Relaxed structures: InGa6P7

The amount of Al in InGa6P7 was varied, by putting it in place of one Ga atom (site 1 of 2) in cells of 28 and 14 atoms. In each cell the atoms and the lattice relaxed.

Al substituting for Ga (site 1 of 2) in InGa6P7 (R3), 8.33% Al, relaxed in HSE06:
28
Lattice="5.1769 -2.9804 6.3755 -5.1694 -2.9806 6.3693 -0.0039 -5.9693 -6.3763" pbc="T T T"
P -0.005 -5.968 -2.071
Ga -2.949 -8.539 0.49
Ga 3.708 -7.229 0.489
In -0.001 -5.966 0.459
Ga -0.758 -2.126 0.488
P 2.942 -9.357 1.228
P -4.415 -6.816 1.223
P 1.469 -1.726 1.231
P -0.759 -8.218 1.315
P 2.332 -5.499 1.316
P -1.577 -4.182 1.315
Ga 2.958 -9.355 3.604
Ga -4.418 -6.83 3.599
Ga 1.47 -1.707 3.608
Ga -0.755 -8.096 3.676
Ga 2.23 -5.554 3.679
Al -1.464 -4.245 3.676
P 1.471 -7.687 4.411
P -2.23 -6.376 4.413
P 0.762 -3.83 4.415
P -1.568 -10.151 4.499
P 4.418 -5.235 4.502
P -2.835 -2.513 4.504
Ga 1.465 -7.676 6.785
Ga -2.209 -6.375 6.789
Ga 0.757 -3.842 6.793
P 0.004 -5.965 7.49
In 0.009 -5.961 10.018

Al substituting for Ga (site 1 of 2) in InGa6P7 (R3), 8.33% Al, relaxed in PBEsol:
28
Lattice="5.1451 -2.9711 6.357 -5.1471 -2.9767 6.3561 -0.0038 -5.9367 -6.3514" pbc="T T T"
P -0.007 -5.942 -2.061
Ga -2.942 -8.503 0.499
Ga 3.683 -7.2 0.494
In -0.004 -5.941 0.46
Ga -0.752 -2.119 0.487
P 2.926 -9.319 1.237
P -4.398 -6.789 1.236
P 1.46 -1.714 1.23
P -0.762 -8.185 1.318
P 2.319 -5.472 1.32
P -1.576 -4.163 1.308
Ga 2.933 -9.313 3.6
Ga -4.4 -6.808 3.599
Ga 1.458 -1.706 3.594
Ga -0.755 -8.066 3.67
Ga 2.215 -5.533 3.672
Al -1.461 -4.234 3.668
P 1.455 -7.651 4.407
P -2.223 -6.362 4.413
P 0.762 -3.817 4.411
P -1.569 -10.109 4.497
P 4.394 -5.214 4.493
P -2.826 -2.498 4.498
Ga 1.447 -7.652 6.769
Ga -2.209 -6.354 6.778
Ga 0.751 -3.831 6.776
P -0.002 -5.944 7.468
In 0 -5.947 9.99

Al substituting for Ga (site 1 of 2) in InGa6P7 (R3), 8.33% Al, relaxed in r2SCAN:
28
Lattice="5.1569 -2.9785 6.3713 -5.1547 -2.9777 6.3698 -0.0004 -5.957 -6.3709" pbc="T T T"
P 0.002 -5.958 -2.072
Ga -2.943 -8.523 0.49
Ga 3.694 -7.221 0.491
In 0 -5.956 0.459
Ga -0.753 -2.125 0.489
P 2.937 -9.346 1.229
P -4.402 -6.806 1.232
P 1.465 -1.717 1.233
P -0.76 -8.208 1.316
P 2.331 -5.489 1.314
P -1.574 -4.172 1.319
Ga 2.948 -9.342 3.601
Ga -4.405 -6.818 3.603
Ga 1.462 -1.71 3.604
Ga -0.754 -8.084 3.675
Ga 2.219 -5.547 3.674
Al -1.461 -4.239 3.673
P 1.466 -7.676 4.417
P -2.22 -6.365 4.418
P 0.757 -3.829 4.419
P -1.568 -10.131 4.506
P 4.398 -5.229 4.504
P -2.821 -2.509 4.503
Ga 1.457 -7.669 6.785
Ga -2.208 -6.365 6.79
Ga 0.753 -3.838 6.79
P 0.002 -5.957 7.483
In 0.003 -5.955 10.014

Al substituting for Ga (site 1 of 2) in InGa6P7 (R3), 16.7% Al, relaxed in HSE06:
14
Lattice="5.1684 2.9854 3.1931 -5.1658 2.9839 3.1902 0 -5.9701 3.1924" pbc="T T T"
Ga 1.462 -1.715 3.61
Ga -2.214 -0.409 3.612
Ga 0.754 2.121 3.613
Al -1.465 -4.251 3.68
Ga 4.412 0.854 3.682
Ga -2.944 3.396 3.682
P 0.001 -0.001 4.316
P 0.756 -3.837 4.427
P -3.698 1.262 4.425
P 2.943 2.576 4.427
P -2.834 -2.518 4.509
P 3.597 -1.202 4.512
P -0.756 3.719 4.508
In 0.004 0 6.844

Al substituting for Ga (site 1 of 2) in InGa6P7 (R3), 16.7% Al, relaxed in PBEsol:
14
Lattice="5.1468 2.9736 3.1805 -5.1429 2.9715 3.1763 0.0001 -5.9459 3.1792" pbc="T T T"
Ga 1.456 -1.709 3.591
Ga -2.206 -0.406 3.596
Ga 0.752 2.112 3.598
Al -1.459 -4.235 3.667
Ga 4.395 0.851 3.667
Ga -2.93 3.383 3.671
P 0.001 -0.002 4.293
P 0.759 -3.819 4.411
P -3.683 1.258 4.403
P 2.929 2.56 4.411
P -2.822 -2.501 4.497
P 3.578 -1.195 4.49
P -0.75 3.7 4.491
In 0.005 -0.001 6.814

Al substituting for Ga (site 1 of 2) in InGa6P7 (R3), 16.7% Al, relaxed in r2SCAN:
14
Lattice="5.1603 2.981 3.1887 -5.1573 2.9794 3.1853 0.0001 -5.9612 3.1878" pbc="T T T"
Ga 1.46 -1.712 3.602
Ga -2.211 -0.408 3.606
Ga 0.754 2.117 3.607
Al -1.463 -4.244 3.676
Ga 4.405 0.852 3.677
Ga -2.938 3.391 3.68
P 0.001 -0.002 4.303
P 0.759 -3.83 4.422
P -3.693 1.26 4.417
P 2.938 2.569 4.422
P -2.827 -2.51 4.508
P 3.587 -1.197 4.505
P -0.754 3.708 4.504
In 0.004 0 6.833
